Relaxed structures: RuCo3GeSi3

In RuCo3GeSi3, one Ru atom in 4 was replaced by Fe, Pd or Pt. All runs used one cell of 32 atoms, in which the atoms and the lattice relaxed.

Fe substituting for Ru in RuCo3GeSi3 (R3), 1 in 4, spin-polarized, relaxed in PBE:
{"group": "R3", "cell": {"a": 12.804, "c": 7.973}, "sites": [["Co", "9b", 0.0488, 0.7065, 0.4508], ["Co", "9b", 0.0491, 0.2055, 0.455], ["Co", "9b", 0.1246, 0.0085, 0.1185], ["Co", "9b", 0.1607, 0.4537, 0.4477], ["Fe", "3a", 0, 0, 0.6421], ["Ge", "3a", 0, 0, 0.3451], ["Ge", "9b", 0.1679, 0.832, 0.6702], ["Ru", "9b", 0.1658, 0.3335, 0.9749], ["Si", "9b", 0.0208, 0.3909, 0.891], ["Si", "9b", 0.022, 0.8917, 0.8848], ["Si", "9b", 0.0355, 0.8122, 0.2226], ["Si", "9b", 0.1891, 0.7191, 0.222]]}

Pd substituting for Ru in RuCo3GeSi3 (R3), 1 in 4, spin-polarized, relaxed in PBE:
{"group": "R3", "cell": {"a": 12.86, "c": 8.018}, "sites": [["Co", "9b", 0.0486, 0.2045, 0.4484], ["Co", "9b", 0.0501, 0.7065, 0.4491], ["Co", "9b", 0.1269, 0.0096, 0.1182], ["Co", "9b", 0.1604, 0.4539, 0.451], ["Ge", "3a", 0, 0, 0.3373], ["Ge", "9b", 0.002, 0.5001, 0.3355], ["Pd", "3a", 0, 0, 0.6464], ["Ru", "9b", 0.1658, 0.3335, 0.9747], ["Si", "9b", 0.0196, 0.3889, 0.8901], ["Si", "9b", 0.0198, 0.8862, 0.8963], ["Si", "9b", 0.0346, 0.8124, 0.2225], ["Si", "9b", 0.1852, 0.724, 0.2196]]}

Pt substituting for Ru in RuCo3GeSi3 (R3), 1 in 4, spin-polarized, relaxed in PBE:
{"group": "R3", "cell": {"a": 12.871, "c": 8.016}, "sites": [["Co", "9b", 0.0488, 0.2051, 0.448], ["Co", "9b", 0.0506, 0.7067, 0.4495], ["Co", "9b", 0.1275, 0.0099, 0.1169], ["Co", "9b", 0.1592, 0.4532, 0.4513], ["Ge", "3a", 0, 0, 0.3336], ["Ge", "9b", 0.0016, 0.4998, 0.3358], ["Pt", "3a", 0, 0, 0.6456], ["Ru", "9b", 0.1664, 0.3337, 0.9753], ["Si", "9b", 0.0195, 0.8856, 0.8966], ["Si", "9b", 0.0198, 0.3886, 0.8898], ["Si", "9b", 0.0347, 0.8127, 0.2229], ["Si", "9b", 0.1847, 0.7246, 0.2209]]}
